Relaxed structures: In3GaN4

One point defect at a time was put into In3GaN4: N vacancy (site 1 of 4); H interstitial. The perfect cell has 32 atoms. Its lattice was held, and the atoms relaxed.

A neutral N vacancy (site 1 of 4) in In3GaN4 (P3m1), 32-atom cell, spin-polarized, relaxed in PBEsol (VASP):
{"group": "P3m1", "cell": {"a": 6.896, "c": 11.24}, "sites": [["Ga", "1b", "1/3", "2/3", 0.9973], ["Ga", "3d", 0.3332, 0.1666, 0.9966], ["In", "1a", 0, 0, 0.2384], ["In", "1a", 0, 0, 0.7554], ["In", "1b", "1/3", "2/3", 0.4981], ["In", "3d", 0.0009, 0.5005, 0.7581], ["In", "3d", 0.3203, 0.1601, 0.5015], ["In", "3d", 0.5003, 0.0006, 0.2407], ["N", "1a", 0, 0, 0.045], ["N", "1b", "1/3", "2/3", 0.307], ["N", "1b", "1/3", "2/3", 0.8255], ["N", "3d", 0.3318, 0.1659, 0.3095], ["N", "3d", 0.3324, 0.1662, 0.8238], ["N", "3d", 0.5004, 0.0007, 0.0458], ["N", "3d", 0.5007, 0.0015, 0.5661]]}

A neutral H interstitial in In3GaN4 (P3m1), 32-atom cell, relaxed in PBEsol (VASP):
33
Lattice="3.4479 -5.9719 0 -6.8958 0 0 0 0 -11.2402" pbc="T T T"
Ga -5.172 -1.523 -11.172
N -3.445 -3.965 -9.359
N -0.003 -3.965 -9.359
N -5.172 -1.019 -9.362
N -1.724 -0.975 -9.349
In -1.724 -4.972 -8.606
In 1.724 -4.956 -8.593
In -3.419 -1.982 -8.553
In -0.029 -1.982 -8.553
N -1.724 -4.966 -6.471
N 1.724 -4.962 -6.459
N -3.444 -1.972 -6.43
N -0.004 -1.972 -6.43
In -3.45 -3.972 -5.698
In 0.002 -3.972 -5.698
In -5.172 -0.976 -5.686
In -1.724 -0.969 -5.671
N -3.459 -3.955 -3.551
N 0.011 -3.955 -3.551
N -5.172 -0.964 -3.53
N -1.724 -0.967 -3.521
In -1.724 -4.938 -2.847
In 1.724 -4.95 -2.779
In -3.449 -1.968 -2.807
In 0.001 -1.968 -2.807
N -1.724 -4.6 -0.681
N 1.724 -4.936 -0.59
N -3.435 -1.983 -0.617
N -0.012 -1.983 -0.617
H -1.724 -5.5 -0.171
Ga -3.484 -3.909 -0.035
Ga 0.036 -3.909 -0.035
Ga -1.724 -0.942 -0.022

A neutral H interstitial in In3GaN4 (P3m1), 32-atom cell, relaxed in r2SCAN (VASP):
33
Lattice="3.4593 -5.9917 0 -6.9186 0 0 0 0 -11.2607" pbc="T T T"
Ga -5.189 -1.528 -11.185
N -3.455 -3.983 -9.374
N -0.005 -3.983 -9.374
N -5.189 -1.031 -9.37
N -1.73 -0.982 -9.36
In -1.73 -4.997 -8.623
In 1.73 -4.974 -8.612
In -3.428 -1.995 -8.568
In -0.031 -1.995 -8.568
N -1.73 -4.98 -6.48
N 1.73 -4.976 -6.471
N -3.455 -1.976 -6.439
N -0.004 -1.976 -6.439
In -3.462 -3.982 -5.71
In 0.003 -3.982 -5.71
In -5.189 -0.977 -5.697
In -1.73 -0.969 -5.68
N -3.474 -3.961 -3.556
N 0.014 -3.961 -3.556
N -5.189 -0.96 -3.533
N -1.73 -0.967 -3.523
In -1.73 -4.944 -2.865
In 1.73 -4.962 -2.783
In -3.462 -1.967 -2.81
In 0.002 -1.967 -2.81
N -1.73 -4.615 -0.689
N 1.73 -4.956 -0.588
N -3.449 -1.994 -0.611
N -0.011 -1.994 -0.611
H -1.73 -5.523 -0.218
Ga -3.492 -3.927 -0.035
Ga 0.033 -3.927 -0.035
Ga -1.73 -0.949 -0.015
